Monoclinic SnGe3SeS2Te from first principles

SnGe3SeS2Te was derived from SnGe3Se3Te (Pm; itself made from GeSe by substitution) by replacing 66.7% of the Se by S in an ordered pattern.

Our DFT code relaxed the cell in r2SCAN+rVV10, with our DFT code's soft PAW datasets, plane waves to 500 eV, Gaussian smearing of 0.02 eV. That geometry also served for the hybrid HSE06 (PySCF). A copy was also relaxed with rVV10 (our DFT code).

Computing times, on virtual CPUs of a shared Intel Xeon server
Method | k-points | One run
r2SCAN+rVV10 (our DFT code) | 5×6×2 | 2 min on 1 CPU
rVV10 (our DFT code) | 5×6×2 | 78 s on 1 CPU
MVS (VASP) | 5×6×2 | not given
HSE06 (PySCF) | 3×3×1 | not given
One run is the wall time to compute the 8-atom cell from scratch, at fixed geometry with those k-points, plus any analysis of its bands, orbitals and charges, which differs between methods.

The HSE06 k-mesh misses a band edge, which was reached by a step of 0.54 eV along the r2SCAN+rVV10 bands. Spin-orbit coupling is left out of the properties listed below, though the crystal holds Te. The formation energy's elemental references include the S8 molecule.

The crystal is monoclinic (Pm). Its primitive cell in POSCAR format:
SnGe3SeS2Te
1.0
4.7386 0 0.0024
0 3.8597 0
-0.0951 0 10.8416
Ge S Se Sn Te
3 2 1 1 1
Direct
0.1137 0.5 0.122
0.8334 0 0.8976
0.6567 0 0.3705
0.5174 0.5 0.8585
0.9749 0.5 0.3362
0.4688 0 0.1476
0.44 0.5 0.6175
0.9952 0 0.6501

Method | Band gap (eV) | Formation energy (eV/atom) | Volume per atom (Å³) | Harmonic-mean electron mass (m_e)
r2SCAN+rVV10 | 0.61 | −0.225 | 24.79 | 0.888
HSE06 | 0.85 | n/a | n/a | n/a
rVV10 | 0.60 | −0.292 | 26.36 | n/a

In r2SCAN+rVV10 the gap is indirect. LDA in the program GPAW disagrees on the harmonic-mean electron mass, giving 1.393 m_e. MVS in the program VASP disagrees on the harmonic-mean electron mass, giving 0.531 m_e.

The polar vibrations of monochalcogenides of Ge, Sn or Pb are sensitive to the pseudopotential, the basis and, with a narrow gap or none, the k-mesh. Under one functional, two programs can differ on them by tens of cm⁻¹, and even on whether the cell is stable, so a difference between methods needn't come from the functional. At 0 K, r2SCAN+rVV10 finds no imaginary vibration at the zone centre. Its r2SCAN+rVV10 energy of mixing from SnGe3Se3Te and SnGe3S3Te in the Pm structure is +4 meV/atom.